Relaxed structures from a DFT study of interstitial P in SiO2 (P3221)

They can include metastable forms and reference structures, such as a clean host or a free molecule. Learned potentials proposed many of the starting structures, and made any amorphous part.

A periodic cell (O48PSi24, atomic moments summing to 0.5 μB), relaxed in r2SCAN:
73
Lattice="-4.9196 -8.521 0 -9.8392 0 0 0 0 -10.8317" pbc="T T T"
Si -8.501 -6.212 -10.783
Si -3.58 -6.194 -10.779
Si -6.103 -2.002 -10.777
O -11.892 -6.127 -10.303
O -9.529 -1.773 -10.157
O -4.618 -1.811 -10.175
O -7.051 -5.965 -10.136
O -2.134 -2.663 -9.785
O -9.48 -6.704 -9.592
O -4.593 -6.662 -9.604
O -7.08 -2.517 -9.599
Si -3.564 -2.406 -9.097
Si -10.986 -6.525 -9.049
Si -6.067 -6.461 -8.957
Si -8.546 -2.271 -8.975
O -11.541 -7.889 -8.401
O -4.08 -3.755 -8.388
O -6.623 -7.832 -8.309
O -9.099 -3.641 -8.329
O -11.117 -5.316 -7.987
O -3.39 -1.327 -7.938
O -6.027 -5.331 -7.806
O -8.466 -1.146 -7.816
Si -10.146 -4.258 -7.263
Si -2.674 -0.075 -7.264
Si -12.453 -8.495 -7.217
Si -5.03 -4.237 -7.174
O -8.877 -7.697 -6.808
O -13.404 -7.371 -6.56
O -10.992 -3.087 -6.565
O -5.884 -2.993 -6.583
O -9.357 -5.099 -6.143
O -6.536 -0.519 -6.071
O -4.148 -4.898 -5.979
O -1.783 -0.608 -6.02
Si -8.827 -6.546 -5.691
O -7.223 -6.422 -5.503
Si -13.418 -6.284 -5.363
Si -1.2 -1.974 -5.392
Si -6.01 -1.884 -5.405
O -11.929 -6.041 -4.792
O -9.564 -1.732 -4.781
O -4.566 -1.704 -4.72
P -6.881 -5.112 -4.537
O -9.543 -6.948 -4.302
O -2.147 -2.512 -4.194
O -7.052 -2.246 -4.225
O -4.438 -6.852 -4.106
Si -10.952 -6.552 -3.609
Si -8.533 -2.141 -3.605
Si -3.598 -2.242 -3.545
Si -5.796 -6.496 -3.28
O -8.931 -3.564 -2.953
O -11.516 -7.862 -2.869
O -6.545 -7.878 -2.896
O -4.16 -3.618 -2.896
O -10.785 -5.372 -2.527
O -3.509 -1.126 -2.381
O -8.545 -1.041 -2.423
O -5.627 -5.626 -1.924
Si -9.897 -4.221 -1.84
Si -12.497 -8.467 -1.739
Si -7.502 -8.492 -1.743
Si -4.921 -4.217 -1.595
O -10.846 -3.056 -1.259
O -13.442 -7.311 -1.124
O -8.441 -7.346 -1.105
O -6.009 -3.14 -1.095
O -9.026 -4.841 -0.625
O -6.669 -0.633 -0.584
O -1.666 -0.602 -0.57
O -3.89 -4.67 -0.434
Si -10.959 -2.019 -0.028

A periodic cell (O48PSi24, atomic moments summing to 0.5 μB), relaxed in r2SCAN:
73
Lattice="-4.9196 -8.521 0 -9.8392 0 0 0 0 -10.8317" pbc="T T T"
Si -1.259 -2.026 -10.801
Si -8.663 -6.288 -10.717
O -7.105 -6.204 -10.295
O -9.649 -1.676 -10.186
O -4.617 -1.574 -10.212
O -12.03 -6.089 -10.145
O -4.641 -6.978 -9.779
O -7.145 -2.355 -9.725
O -2.22 -2.617 -9.643
O -9.526 -6.592 -9.398
Si -6.095 -6.708 -9.128
Si -3.687 -2.257 -9.075
Si -8.609 -2.193 -9.056
Si -11.057 -6.492 -8.919
O -4.446 -3.62 -8.713
O -6.652 -8.06 -8.452
O -9.137 -3.59 -8.437
O -11.525 -7.897 -8.291
O -5.979 -5.591 -7.962
O -8.526 -1.115 -7.855
O -11.049 -5.341 -7.798
O -3.561 -1.279 -7.791
Si -5.037 -4.391 -7.441
Si -9.998 -4.255 -7.228
Si -7.504 -0.088 -7.153
Si -2.606 -0.105 -7.211
O -3.734 -4.908 -6.649
O -5.929 -3.393 -6.555
O -8.419 -7.46 -6.548
O -10.916 -3.168 -6.485
O -13.272 -7.498 -6.348
O -8.952 -4.913 -6.19
O -6.523 -0.857 -6.135
O -1.611 -0.677 -6.074
Si -13.131 -6.058 -5.625
Si -8.393 -6.245 -5.474
Si -5.992 -2.216 -5.459
Si -10.933 -2.024 -5.355
O -6.893 -5.959 -4.962
O -11.653 -5.888 -5.004
O -4.535 -1.955 -4.825
O -9.41 -1.871 -4.823
O -4.292 -5.912 -4.399
O -6.981 -2.694 -4.277
O -9.328 -6.643 -4.215
O -2.089 -2.44 -4.138
Si -5.759 -6.216 -3.836
Si -10.838 -6.426 -3.706
Si -8.413 -2.342 -3.637
Si -3.598 -2.324 -3.563
P -5.769 -8.279 -3.153
O -11.444 -7.815 -3.137
O -8.995 -3.642 -2.901
O -3.995 -3.696 -2.847
O -7.237 -7.728 -2.636
O -8.236 -1.16 -2.56
O -10.91 -5.359 -2.493
O -6.024 -5.267 -2.542
O -3.846 -1.234 -2.384
Si -12.312 -8.465 -1.935
Si -5.053 -4.251 -1.762
Si -9.983 -4.25 -1.783
Si -3.098 -0.097 -1.543
O -13.277 -7.348 -1.287
O -10.931 -3.104 -1.157
O -5.961 -3.088 -1.113
O -8.98 -7.549 -0.851
O -6.508 -0.538 -0.734
O -4.213 -4.959 -0.581
O -9.103 -4.913 -0.598
O -1.991 -0.699 -0.53
Si -13.455 -6.346 -0.032
Si -6.068 -1.908 -0.02

A periodic cell (O48PSi24, charge -1), relaxed in r2SCAN:
73
Lattice="-4.9196 -8.521 0 -9.8392 0 0 0 0 -10.8317" pbc="T T T"
Si -6.005 -1.819 -10.791
O -9.512 -1.838 -10.273
O -12.111 -5.974 -10.086
O -7.313 -5.872 -10.041
O -4.609 -1.601 -10.03
O -4.745 -6.701 -9.769
O -9.655 -6.804 -9.666
O -7.041 -2.495 -9.737
O -2.138 -2.487 -9.688
Si -6.175 -6.454 -9.069
Si -8.515 -2.319 -9.107
Si -11.073 -6.517 -8.991
Si -3.571 -2.268 -8.997
O -9.059 -3.696 -8.471
O -11.549 -7.925 -8.369
O -6.65 -7.866 -8.438
O -4.11 -3.671 -8.418
O -5.999 -5.368 -7.878
O -8.451 -1.235 -7.903
O -10.966 -5.388 -7.829
O -3.438 -1.26 -7.75
Si -9.987 -4.238 -7.263
Si -7.51 -8.519 -7.242
Si -5.015 -4.279 -7.224
Si -7.548 -0.08 -7.238
O -8.59 -7.452 -6.681
O -13.439 -7.468 -6.637
O -10.831 -3.039 -6.596
O -5.867 -3.115 -6.504
O -9.022 -4.871 -6.134
O -4.048 -4.942 -6.113
O -6.612 -0.662 -6.057
O -1.564 -0.519 -6.106
Si -8.496 -6.282 -5.571
Si -13.389 -6.337 -5.487
Si -6 -1.983 -5.354
Si -10.926 -1.908 -5.429
O -6.924 -6.136 -5.234
O -11.89 -6.171 -4.921
O -9.465 -1.682 -4.77
O -4.592 -1.622 -4.671
O -4.529 -6.826 -4.306
O -9.396 -6.692 -4.29
O -2.122 -2.412 -4.311
O -7.037 -2.513 -4.222
Si -6.099 -6.666 -3.932
Si -10.887 -6.518 -3.696
Si -8.484 -2.175 -3.58
Si -3.512 -2.092 -3.529
O -6.732 -8.066 -3.399
O -11.358 -7.873 -2.961
O -4.029 -3.547 -2.991
O -9.062 -3.507 -2.896
O -10.938 -5.304 -2.642
O -8.356 -1.028 -2.45
O -3.369 -1.046 -2.343
P -6.591 -5.487 -2.192
Si -12.356 -8.394 -1.797
Si -7.292 -8.246 -1.805
Si -10.06 -4.217 -1.843
Si -4.97 -4.069 -1.786
O -6.199 -6.855 -1.354
O -13.266 -7.193 -1.246
O -11.042 -3.111 -1.216
O -5.775 -2.775 -1.221
O -8.589 -7.42 -1.131
O -9.293 -4.905 -0.609
O -4.085 -4.713 -0.586
O -1.583 -0.588 -0.65
O -6.604 -0.435 -0.528
Si -1.167 -1.989 -0.054
Si -8.67 -6.272 -0.002
Si -3.676 -6.17 -0.023

A periodic cell (O108PSi54, charge -1), relaxed in r2SCAN:
163
Lattice="7.3794 -4.2605 -10.8317 0 8.521 -10.8317 7.3794 4.2605 10.8317" pbc="T T T"
O 8.685 5.459 -17.46
O 5.655 3.617 -16.834
Si 6.192 2.237 -16.227
O 7.655 2.442 -15.579
O 7.651 6.008 -15.088
Si 11.157 6.133 -14.497
Si 6.155 6.271 -14.507
Si 8.648 1.948 -14.405
O 10.616 4.751 -13.864
O 5.635 4.882 -13.87
O 8.13 0.579 -13.727
O 11.218 7.225 -13.317
O 6.254 7.355 -13.301
O 8.716 3.069 -13.242
Si 4.768 4.243 -12.674
Si 9.677 4.224 -12.659
Si 7.172 -0.05 -12.578
O 3.824 5.343 -11.968
O 8.771 5.407 -12.05
O 6.23 1.082 -11.923
O 5.789 3.643 -11.568
O 10.623 3.653 -11.48
O 3.251 7.873 -11.5
O 8.144 7.89 -11.514
O 13.006 7.856 -11.502
O 8.081 -0.703 -11.408
Si 8.69 6.515 -10.876
Si 6.202 2.273 -10.824
Si 3.758 6.496 -10.843
O 7.673 2.423 -10.178
O 5.222 6.736 -10.21
O 10.146 6.747 -10.221
O 7.737 -2.719 -9.679
O 10.162 1.772 -9.677
O 5.147 1.958 -9.656
O 12.592 5.948 -9.724
O 2.746 6.038 -9.667
O 7.691 5.997 -9.713
Si 6.206 -2.533 -9.169
Si 11.141 6.193 -9.066
Si 6.244 6.264 -9.054
Si 8.704 1.969 -9.022
Si 1.287 6.274 -9.024
Si 3.72 2.122 -8.934
O 10.602 4.793 -8.472
O 5.72 4.907 -8.359
O 13.036 8.958 -8.36
O 3.248 9.138 -8.352
O 8.208 9.157 -8.419
O 8.303 0.573 -8.328
P 5.646 -0.723 -8.122
O 8.727 3.109 -7.875
O 1.355 7.392 -7.858
O 6.326 7.407 -7.921
O 11.19 7.227 -7.835
O 3.845 3.197 -7.736
Si 9.677 4.252 -7.263
Si 7.265 8.542 -7.267
O 4.491 -1.212 -7.168
Si 4.774 4.373 -7.164
Si 12.052 8.43 -7.174
Si 2.259 8.558 -7.21
Si 7.324 0.145 -7.094
O 11.196 1.133 -6.559
O 8.766 5.424 -6.635
O 13.625 5.424 -6.604
O 3.806 5.538 -6.613
O 6.311 9.681 -6.647
O 6.647 1.479 -6.47
O 11.025 9.448 -6.502
O 10.607 3.65 -6.086
O 8.174 7.906 -6.094
O 0.716 3.701 -5.993
O 3.139 7.97 -5.981
O 8.224 -0.546 -5.937
O 5.696 3.858 -5.939
Si 3.793 -1.884 -5.672
Si 8.689 6.524 -5.451
Si 8.661 -1.999 -5.403
Si 1.215 2.27 -5.422
Si 11.097 2.269 -5.415
Si 3.706 6.583 -5.385
Si 6.288 2.499 -5.297
O 10.151 -1.859 -4.805
O 5.215 -1.704 -4.843
O 2.692 2.457 -4.799
O 10.135 6.712 -4.771
O 5.17 6.811 -4.756
O 12.543 2.508 -4.747
O 7.639 2.818 -4.485
O 5.199 1.835 -4.309
O 10.059 1.795 -4.275
O 7.649 6.027 -4.318
O 5.236 10.178 -4.307
O 10.258 10.291 -4.328
O 2.73 5.995 -4.233
O 12.594 5.953 -4.231
Si 3.74 2.014 -3.651
Si 8.811 10.5 -3.707
Si 13.544 1.978 -3.595
Si 11.133 6.218 -3.604
Si 6.213 6.285 -3.64
Si 8.672 2.061 -3.501
O 3.319 0.628 -2.962
O 8.088 0.645 -2.999
O 13 0.59 -2.982
O 10.611 4.829 -2.972
O 5.705 4.907 -2.972
O 8.263 9.124 -3.014
O 3.795 3.165 -2.51
O 6.327 7.405 -2.488
O 8.802 11.621 -2.52
O 13.616 3.088 -2.425
O 11.212 7.324 -2.429
O 8.856 3.034 -2.228
Si 12.062 -0.086 -1.85
Si 2.345 -0.029 -1.859
Si 7.296 8.537 -1.87
Si 7.182 -0.019 -1.834
Si 4.751 4.27 -1.834
Si 9.809 4.223 -1.71
O 10.979 0.991 -1.306
O 1.405 1.123 -1.226
O 6.244 1.111 -1.167
O 3.832 5.42 -1.176
O 6.358 9.679 -1.224
O 8.912 5.374 -1.035
O 5.673 3.619 -0.676
O 8.176 7.886 -0.684
O 10.844 3.583 -0.648
Si 11.159 2.086 -0.118
Si 1.301 2.171 -0.005
Si 6.209 2.246 -0.02
Si 3.777 6.535 -0.007
Si 8.707 6.556 0.044
Si 6.215 10.759 -0.036
O 12.698 1.922 0.301
O 2.753 2.464 0.639
O 7.68 2.478 0.589
O 5.233 6.764 0.636
O 7.653 11.031 0.648
O 10.096 6.931 0.757
O 10.16 1.757 1.107
O 5.22 1.766 1.167
O 7.668 6.028 1.159
Si 3.761 1.993 1.812
Si 8.707 2.023 1.756
Si 6.221 6.264 1.816
O 5.691 4.887 2.465
O 10.514 5.038 2.545
O 8.155 9.151 2.465
O 8.732 3.18 2.87
O 3.825 3.124 2.963
O 6.281 7.39 2.972
Si 4.76 4.256 3.628
Si 7.202 8.541 3.622
Si 9.564 4.324 3.658
O 8.553 5.499 4.17
O 5.682 3.623 4.795
O 10.139 3.703 5.033
Si 6.247 2.23 5.395
O 7.694 2.446 6.036
O 7.621 6.012 6.592

A periodic cell (O108PSi54, charge -1), relaxed in r2SCAN:
163
Lattice="7.3794 -4.2605 -10.8317 0 8.521 -10.8317 7.3794 4.2605 10.8317" pbc="T T T"
O 8.759 5.408 -17.361
O 5.766 3.671 -16.929
Si 6.227 2.223 -16.39
O 7.799 2.315 -16.049
O 7.684 6.038 -15.034
Si 8.638 1.793 -14.754
Si 6.231 6.316 -14.38
Si 11.186 6.302 -14.438
O 8.003 0.403 -14.197
O 10.697 4.899 -13.811
O 5.683 4.969 -13.698
O 11.258 7.437 -13.292
O 6.326 7.455 -13.239
P 8.125 2.99 -13.025
Si 7.428 0.249 -12.604
Si 4.711 4.283 -12.601
Si 9.745 4.396 -12.595
O 8.531 1.639 -12.17
O 8.969 5.719 -12.055
O 3.734 5.427 -12.01
O 6.15 1.115 -11.945
O 8.225 -0.619 -11.46
O 3.246 7.929 -11.472
O 13.085 7.966 -11.466
O 10.651 3.765 -11.406
O 8.124 8.077 -11.37
O 5.482 3.631 -11.345
Si 8.675 -1.993 -10.828
Si 6.094 2.23 -10.785
Si 11.072 2.308 -10.843
Si 3.736 6.533 -10.835
Si 13.585 6.572 -10.839
Si 8.722 6.691 -10.804
O 5.211 6.739 -10.214
O 10.13 6.946 -10.072
O 7.454 2.593 -9.978
O 7.672 -2.489 -9.653
O 10.035 1.799 -9.717
O 2.749 6.044 -9.655
O 7.692 6.033 -9.743
O 12.576 6.075 -9.676
O 5.102 1.65 -9.64
Si 6.239 6.236 -9.071
Si 6.213 -2.24 -9.028
Si 3.678 1.982 -9.002
Si 8.601 2.015 -9.012
Si 1.285 6.288 -9.029
Si 11.137 6.309 -8.984
O 8.144 0.605 -8.362
O 5.743 4.839 -8.441
O 10.589 4.906 -8.406
O 8.149 9.144 -8.412
O 13.043 9.141 -8.436
O 3.276 9.152 -8.327
O 3.819 3.113 -7.854
O 6.316 7.346 -7.892
O 1.362 7.424 -7.886
O 6.29 -1.173 -7.813
O 8.78 3.086 -7.808
O 11.223 7.369 -7.769
Si 4.797 4.25 -7.271
Si 7.218 -0.009 -7.194
Si 9.698 4.262 -7.216
Si 2.308 8.528 -7.193
Si 7.233 8.504 -7.244
Si 12.166 8.552 -7.219
O 13.487 5.335 -6.697
O 3.897 5.447 -6.682
O 8.739 5.396 -6.58
O 6.291 9.632 -6.58
O 11.263 9.712 -6.563
O 6.275 1.128 -6.547
O 11.326 1.206 -6.529
O 5.721 3.649 -6.088
O 0.753 3.669 -6.096
O 10.662 3.692 -6.051
O 8.189 7.904 -6.086
O 3.22 -0.596 -6.02
O 8.158 -0.61 -6.022
O 3.24 7.891 -6.038
Si 3.807 6.496 -5.461
Si 3.786 -1.966 -5.388
Si 8.689 -1.986 -5.375
Si 1.266 2.316 -5.376
Si 6.224 2.275 -5.413
Si 11.215 2.334 -5.371
Si 8.717 6.529 -5.43
O 10.152 -1.731 -4.751
O 2.753 2.549 -4.781
O 7.688 2.507 -4.781
O 5.261 6.742 -4.807
O 10.197 6.746 -4.832
O 5.234 -1.708 -4.723
O 12.625 2.65 -4.669
O 10.164 1.797 -4.259
O 2.816 5.883 -4.348
O 12.681 6.093 -4.289
O 5.259 10.316 -4.259
O 5.212 1.814 -4.243
O 7.729 6.069 -4.235
O 10.169 10.265 -4.241
Si 11.209 6.284 -3.654
Si 8.708 2.045 -3.618
Si 3.749 2.059 -3.606
Si 6.253 6.276 -3.618
Si 8.706 10.525 -3.616
Si 13.642 2.175 -3.476
O 3.237 0.675 -2.954
O 5.758 4.886 -2.97
O 10.69 4.904 -2.996
O 8.156 9.158 -2.965
O 8.19 0.682 -2.927
O 13.072 0.75 -2.93
O 8.771 3.194 -2.486
O 6.273 7.415 -2.47
O 11.204 7.425 -2.514
O 8.773 11.655 -2.469
O 3.836 3.179 -2.444
O 13.77 3.217 -2.284
Si 2.306 0.025 -1.803
Si 7.226 0.105 -1.767
Si 12.155 0.083 -1.796
Si 4.777 4.324 -1.809
Si 9.723 4.322 -1.84
Si 7.194 8.562 -1.811
O 6.264 1.255 -1.173
O 3.891 5.517 -1.215
O 8.785 5.491 -1.242
O 6.262 9.718 -1.182
O 1.348 1.122 -1.137
O 11.181 1.181 -1.12
O 5.671 3.72 -0.601
O 10.593 3.698 -0.633
O 8.103 7.944 -0.627
Si 6.204 2.338 0.029
Si 11.132 2.327 0.02
Si 8.644 6.548 -0.029
O 7.672 11.045 0.628
O 2.763 2.455 0.662
O 7.669 2.564 0.665
O 12.582 2.563 0.671
O 5.14 6.774 0.684
O 10.062 6.798 0.684
O 7.615 5.966 1.069
O 5.229 1.811 1.206
O 10.128 1.846 1.198
Si 3.758 2.018 1.843
Si 8.66 2.036 1.829
Si 6.185 6.217 1.766
O 5.685 4.826 2.404
O 8.108 9.175 2.436
O 10.489 4.883 2.476
O 6.315 7.303 2.948
O 3.791 3.149 3.007
O 8.688 3.097 3.052
Si 4.779 4.271 3.621
Si 7.172 8.507 3.574
Si 9.612 4.265 3.677
O 8.693 5.411 4.326
O 5.743 3.628 4.741
Si 6.26 2.255 5.395
O 7.724 2.485 6.025
O 7.672 6.085 6.632

A periodic cell (O48PSi24, charge +2, atomic moments summing to 0.6 μB), relaxed in r2SCAN:
73
Lattice="-4.9196 -8.521 0 -9.8392 0 0 0 0 -10.8317" pbc="T T T"
Si -1.316 -1.983 -10.819
Si -6.164 -1.913 -10.776
O -12.085 -6.336 -10.411
O -9.645 -7.115 -10.014
O -7.265 -5.981 -10.002
O -9.764 -1.833 -10.027
O -4.828 -1.464 -10.014
Si -11.156 -7.575 -9.947
O -7.267 -2.509 -9.802
O -2.452 -2.518 -9.786
O -4.761 -6.762 -9.749
Si -6.179 -6.594 -8.985
Si -8.669 -2.378 -9
Si -3.789 -2.158 -8.973
O -11.583 -8.203 -8.557
O -4.566 -3.493 -8.456
O -6.636 -8.013 -8.394
O -9.05 -3.815 -8.361
P -12.345 -5.07 -8.099
O -8.512 -1.337 -7.774
O -6.005 -5.568 -7.732
O -3.514 -1.234 -7.695
O -10.947 -5.429 -7.487
Si -7.488 -0.213 -7.252
Si -5.151 -4.331 -7.208
Si -2.579 -0.035 -7.134
Si -9.861 -4.237 -7.035
O -13.235 -7.531 -6.56
O -8.428 -7.385 -6.535
O -3.732 -4.969 -6.486
O -10.719 -3.005 -6.48
O -5.944 -3.426 -6.189
O -6.469 -0.822 -6.172
O -1.577 -0.547 -5.975
O -8.957 -4.884 -5.903
Si -13.272 -6.329 -5.493
Si -8.467 -6.313 -5.33
Si -5.969 -2.073 -5.29
Si -10.841 -1.894 -5.306
O -11.85 -6.06 -4.818
O -4.49 -1.742 -4.766
O -7.013 -6.049 -4.726
O -9.401 -1.64 -4.613
O -4.524 -6.498 -4.354
O -9.459 -6.834 -4.163
O -2.015 -2.457 -4.187
O -6.959 -2.415 -4.067
Si -10.918 -6.523 -3.576
Si -5.951 -6.416 -3.591
Si -3.477 -2.168 -3.581
Si -8.443 -2.267 -3.47
O -11.526 -7.876 -2.895
O -6.29 -7.848 -2.924
O -9.018 -3.649 -2.884
O -4.005 -3.529 -2.896
O -5.936 -5.247 -2.466
O -3.43 -0.974 -2.502
O -10.925 -5.384 -2.44
O -8.339 -1.251 -2.192
Si -7.374 -8.393 -1.85
Si -12.55 -8.411 -1.795
Si -10.04 -4.215 -1.762
Si -5.024 -4.1 -1.801
O -8.259 -7.136 -1.361
O -13.626 -7.323 -1.326
O -11.003 -3.051 -1.192
O -5.914 -2.862 -1.2
O -4.191 -4.776 -0.574
O -1.708 -0.534 -0.577
O -9.206 -4.835 -0.514
O -6.676 -0.281 -0.364
Si -3.805 -6.258 -0.102
Si -8.573 -6.243 -0.061

A periodic cell (O108PSi54, charge +2, atomic moments summing to 0.6 μB), relaxed in r2SCAN:
163
Lattice="7.3794 -4.2605 -10.8317 0 8.521 -10.8317 7.3794 4.2605 10.8317" pbc="T T T"
O 8.68 5.38 -17.405
O 5.84 3.7 -16.742
Si 6.3 2.265 -16.145
O 7.748 2.49 -15.476
O 7.712 6.074 -15.03
Si 8.77 1.866 -14.397
Si 6.247 6.349 -14.413
Si 11.136 6.296 -14.42
O 8.186 0.51 -13.774
O 5.664 4.971 -13.815
O 10.646 4.911 -13.701
O 11.097 7.439 -13.285
O 8.973 2.913 -13.153
O 6.291 7.444 -13.224
Si 4.708 4.346 -12.67
Si 9.612 4.277 -12.671
Si 7.172 -0.003 -12.619
O 8.48 5.287 -12.151
O 6.255 1.208 -12.079
O 3.782 5.497 -12.026
O 5.617 3.687 -11.501
O 8.18 7.901 -11.498
O 8.049 -0.572 -11.389
O 12.894 7.853 -11.393
O 3.189 7.996 -11.408
O 10.593 3.869 -11.233
Si 8.516 6.426 -10.988
Si 6.124 2.287 -10.881
Si 8.575 -1.982 -10.81
Si 11.096 2.226 -10.806
Si 3.674 6.574 -10.825
O 10.084 6.35 -10.51
O 7.57 2.52 -10.188
O 12.515 5.565 -10.057
O 5.121 6.785 -10.136
Si 10.998 5.119 -10.024
O 9.984 1.666 -9.816
O 7.586 5.985 -9.758
O 7.553 -2.54 -9.693
O 5.12 1.732 -9.746
O 2.639 6.023 -9.717
Si 8.546 1.877 -9.079
Si 3.679 1.98 -9.069
Si 6.141 6.188 -9.052
Si 6.131 -2.316 -8.986
Si 1.206 6.226 -9.012
O 10.573 4.521 -8.622
O 8.021 0.487 -8.48
O 5.653 4.783 -8.453
O 7.767 9.306 -8.511
O 13.046 9.036 -8.362
O 3.184 9.099 -8.388
P 9.826 7.725 -8.138
O 3.787 3.043 -7.858
O 1.282 7.353 -7.859
O 6.231 -1.257 -7.766
O 8.714 2.906 -7.84
O 6.294 7.238 -7.815
O 11.206 7.368 -7.48
Si 9.726 4.037 -7.315
Si 4.729 4.198 -7.255
Si 7.152 8.474 -7.285
Si 7.174 -0.07 -7.209
Si 2.228 8.493 -7.228
Si 12.28 8.586 -7.032
O 8.888 5.266 -6.687
O 3.812 5.381 -6.655
O 6.274 1.105 -6.569
O 8.561 7.8 -6.563
O 11.248 0.976 -6.454
O 13.705 5.456 -6.522
O 11.338 9.765 -6.496
O 10.737 3.523 -6.186
O 6.373 9.362 -6.237
O 8.186 -0.62 -6.076
O 3.274 -0.51 -6.075
O 5.692 3.625 -6.094
O 3.141 7.857 -6.054
O 0.732 3.641 -5.983
Si 8.814 6.425 -5.575
Si 3.727 6.476 -5.475
Si 8.681 -2.008 -5.421
Si 3.855 -1.838 -5.386
Si 1.278 2.247 -5.385
Si 11.201 2.189 -5.397
Si 6.226 2.253 -5.429
O 5.179 6.787 -4.858
O 10.167 -1.842 -4.812
O 5.315 -1.584 -4.766
O 12.652 2.449 -4.758
O 2.769 2.47 -4.826
O 7.698 2.511 -4.818
O 10.206 6.706 -4.849
O 7.65 6.183 -4.523
O 2.808 5.892 -4.276
O 5.241 1.806 -4.225
O 10.163 1.828 -4.22
O 12.642 6.034 -4.18
O 10.256 10.425 -4.221
O 5.249 10.348 -4.141
Si 6.238 6.337 -3.741
Si 8.685 2.047 -3.624
Si 13.618 1.961 -3.556
Si 3.765 2.066 -3.626
Si 11.161 6.284 -3.598
Si 8.788 10.573 -3.589
O 8.178 0.659 -2.974
O 5.794 4.957 -3.03
O 8.368 9.114 -3.034
O 13.068 0.59 -2.901
O 3.263 0.72 -2.895
O 10.6 4.93 -2.938
O 3.791 3.293 -2.565
O 6.362 7.466 -2.6
O 8.708 3.179 -2.469
O 11.154 7.474 -2.513
O 13.626 3.096 -2.405
O 8.783 11.676 -2.416
Si 4.763 4.394 -1.918
Si 7.321 8.575 -1.932
Si 12.062 0.022 -1.771
Si 2.29 0.082 -1.776
Si 7.238 0.083 -1.802
Si 9.634 4.313 -1.796
O 6.425 9.824 -1.447
O 3.884 5.648 -1.321
O 1.297 1.207 -1.184
O 11.146 1.19 -1.152
O 8.679 5.465 -1.19
O 6.365 1.26 -1.143
O 5.546 3.743 -0.671
O 10.545 3.691 -0.613
O 8.078 7.96 -0.649
Si 6.178 10.714 -0.13
Si 11.015 2.289 0.024
Si 6.125 2.388 -0.014
Si 8.602 6.572 -0.013
O 10.058 6.807 0.63
O 2.644 2.508 0.68
O 7.521 2.796 0.689
O 7.503 10.973 0.722
O 12.425 2.47 0.777
O 5.092 6.806 0.763
O 5.121 1.781 1.095
O 9.902 1.769 1.087
O 7.586 6.075 1.143
Si 3.678 1.969 1.791
Si 8.497 2.144 1.783
Si 6.172 6.27 1.874
O 10.496 4.856 2.37
O 5.649 4.865 2.455
O 8.125 9.088 2.476
O 3.791 3.063 2.972
O 6.235 7.377 3.045
O 8.717 3.082 3.067
Si 4.778 4.152 3.619
Si 9.641 4.29 3.617
Si 7.199 8.517 3.671
O 8.681 5.417 4.251
O 5.795 3.442 4.648
Si 6.283 2.185 5.511
O 7.744 2.508 6.096
O 7.709 5.989 6.653
